Relaxed structures: SiGe

Films of SiGe with (001) faces were cut to different thicknesses. Hydrogen caps every broken bond. The in-plane lattice was held at the bulk's, and all atoms relaxed.

The (001) surface of SiGe (Pmma), 5.6 Å film, hydrogen-capped, relaxed in PBE (GPAW):
8
Lattice="3.9635 0 0 0 3.9728 0 0 0 18.9878" pbc="T T F"
H 0.77 0 6.497
H 3.193 0 6.497
Ge 1.982 0 7.459
Si 1.982 1.986 8.829
Si 0 1.986 10.159
Ge 0 0 11.528
H 1.211 0 12.491
H 2.752 0 12.491

The (001) surface of SiGe (Pmma), 11.2 Å film, hydrogen-capped, relaxed in PBE (GPAW):
12
Lattice="3.9635 0 0 0 3.9728 0 0 0 24.5849" pbc="T T F"
H 0.769 0 6.494
H 3.194 0 6.494
Ge 1.982 0 7.456
Si 1.982 1.986 8.829
Si 0 1.986 10.16
Ge 0 0 11.558
Ge 1.982 0 13.027
Si 1.982 1.986 14.424
Si 0 1.986 15.756
Ge 0 0 17.129
H 1.213 0 18.091
H 2.751 0 18.091

The (001) surface of SiGe (Pmma), 16.8 Å film, hydrogen-capped, relaxed in PBE (GPAW):
16
Lattice="3.9635 0 0 0 3.9728 0 0 0 30.182" pbc="T T F"
H 0.769 0 6.489
H 3.195 0 6.489
Ge 1.982 0 7.451
Si 1.982 1.986 8.824
Si 0 1.986 10.156
Ge 0 0 11.554
Ge 1.982 0 13.025
Si 1.982 1.986 14.424
Si 0 1.986 15.758
Ge 0 0 17.157
Ge 1.982 0 18.628
Si 1.982 1.986 20.026
Si 0 1.986 21.358
Ge 0 0 22.731
H 1.213 0 23.693
H 2.751 0 23.693

The (001) surface of SiGe (Pmma), 22.4 Å film, hydrogen-capped, relaxed in PBE (GPAW):
20
Lattice="3.9635 0 0 0 3.9728 0 0 0 35.7791" pbc="T T F"
H 0.769 0 6.488
H 3.195 0 6.488
Ge 1.982 0 7.45
Si 1.982 1.986 8.822
Si 0 1.986 10.154
Ge 0 0 11.551
Ge 1.982 0 13.022
Si 1.982 1.986 14.421
Si 0 1.986 15.754
Ge 0 0 17.153
Ge 1.982 0 18.626
Si 1.982 1.986 20.025
Si 0 1.986 21.358
Ge 0 0 22.757
Ge 1.982 0 24.228
Si 1.982 1.986 25.625
Si 0 1.986 26.957
Ge 0 0 28.329
H 1.213 0 29.291
H 2.75 0 29.291
